Computed properties of CsRbHgF6 (P3m1)

The starting structure is a calculated one from the Alexandria database (agm005071762).

How was it computed?
Structure relaxed by r2SCAN in our DFT code. Relaxed separately: the hybrid HSE06 (our DFT code) and the machine-learned potential PET-MAD-S 1.6.

Computing times, on virtual CPUs of a shared AMD EPYC server
Method | k-points | One run
r2SCAN (our DFT code) | 7×7×7 | 60 s on 1 CPU
v2-sregTM (VASP) | 7×7×7 | not given
r2SCAN+D3(BJ) (VASP) | 7×7×7 | not given
HISS (our DFT code) | 7×7×7 | 46 s on 8 CPUs
HSE06 (our DFT code) | 7×7×7 | 52 s on 8 CPUs
PET-MAD-S 1.6 | n/a | under 1 s on 1 CPU
One run is the wall time to compute the 9-atom cell from scratch, at fixed geometry with those k-points, plus any analysis of its bands, orbitals and charges, which differs between methods.

HSE06 tends to make a metal's bands too wide and its moments too large, so a GGA is often nearer to measurement. The density of states is a broadened average over interpolated bands, and can be 20% or more from the value at the Fermi level itself.

Where are the atoms?
{"space_group": "P3m1 (No. 156)", "abc_angstrom": [6.185, 6.185, 4.972], "angles": [90, 90, 120], "sites": [["F", "3d", 0.0017, 0.5008, 0.9251], ["F", "3d", 0.3402, 0.1701, 0.4832], ["Rb", "1b", 0.3333, 0.6667, 0.429], ["Cs", "1a", 0, 0, 0.9975], ["Hg", "1c", 0.6667, 0.3333, 0.7101]]}

What does the calculation predict?
Formation energy (eV/atom): r2SCAN gives −1.955, HSE06 gives −1.693, PET-MAD-S 1.6 gives −1.998
Volume per atom (Å³): r2SCAN gives 18.30, HSE06 gives 19.28, PET-MAD-S 1.6 gives 18.21
Bulk modulus (GPa): PET-MAD-S 1.6 gives 25
Density of states at E_F (states/eV per atom): r2SCAN gives 1.07, HSE06 gives 0.95
Highest phonon at Γ (cm⁻¹): r2SCAN gives 450, HSE06 gives 452, PET-MAD-S 1.6 gives 454

It has no band gap in r2SCAN, and the states at the Fermi level are mainly F p and Hg d. It has none in HISS or HSE06 either.

What is known of its stability?
At 0 K, r2SCAN finds it unstable, with imaginary vibration at the zone centre (down to 111i cm⁻¹).